Rh5Co2Zn5C3 (Pmma)

The starting structure is that of Rh7Zn5B3 (Pmma), with the Rh on one of its sites replaced by Co, and B replaced by C.

Method
VASP relaxed the atoms and the lattice in PBE, with PBE PAW potentials (C, Co, Zn, Rh_pv), a 520 eV cutoff, Gaussian smearing of 0.1 eV and 3×10×2 k-points along the computed cell's own vectors. The spins are collinear and spin–orbit coupling is left out, so no moment has an orbital part. An atom's moment is the part within a sphere round it, so the atoms' moments needn't add up to the cell's.

Computing times, on virtual CPUs of a shared server
Method | k-points | Work | Runs | Total CPU time
PBE (VASP) | 3×10×2 | 1 cell of 30 atoms, relaxed | 4 | 7.1 h
A total includes any relaxation, mostly from another method's geometry, and further runs for band edges, spin states, other properties or references, whose cells and meshes can differ.

A machine-learned potential finds that the relaxed structure, once disturbed, distorts and gains about 7 meV per atom or more. The PBE formation energy is against the pure elements, each relaxed by the same method, and has no fitted corrections. In a test on known compounds, such values lay typically 0.05 eV per atom from measured enthalpies, and over 0.18 in one case of ten.

Structure
The crystal is orthorhombic, Pmma (No. 51), with a = 11.198 Å, b = 2.759 Å, c = 11.568 Å. These and the sites are of the conventional cell, and the computed one has 30 atoms.

Element | Site | Position | Spin moment in PBE (μB)
C | 2f | 3/4, 1/2, 0.0347 | 0.00
C | 4j | 0.1110, 1/2, 0.3961 | 0.00
Co | 4i | 0.0822, 0, 0.2904 | 0.00
Zn | 2f | 1/4, 1/2, 0.2017 | 0.00
Zn | 4j | 0.5382, 1/2, 0.1419 | 0.00
Zn | 4j | 0.1350, 1/2, 0.6554 | 0.00
Rh | 2c | 0, 0, 1/2 | 0.00
Rh | 2e | 3/4, 0, 0.1746 | 0.00
Rh | 2e | 1/4, 0, 0.4545 | 0.00
Rh | 4i | 0.1294, 0, 0.0374 | 0.00

Results
Property | Method and value
Net spin moment of the 30-atom cell | PBE gives 0.00 μB
Formation energy | PBE gives 0.022 eV/atom
Volume | PBE gives 11.91 Å³ per atom

In PBE the state given has no atom with a moment of 0.1 μB or more, and no gap or one of under 0.1 eV. Its spins started with sizes of 2.5 μB on Co. The crystal was first relaxed from a start with parallel spins, and two other patterns of signs were then tried at that geometry. Both ended with much the same moments as the first. An order that wasn't tried may lie lower. The relaxation kept the symmetry of the atoms and their starting spins. Any distortions of under 0.02 Å were then averaged out.

As the formation energy is positive, the crystal is unstable against its elements in this method.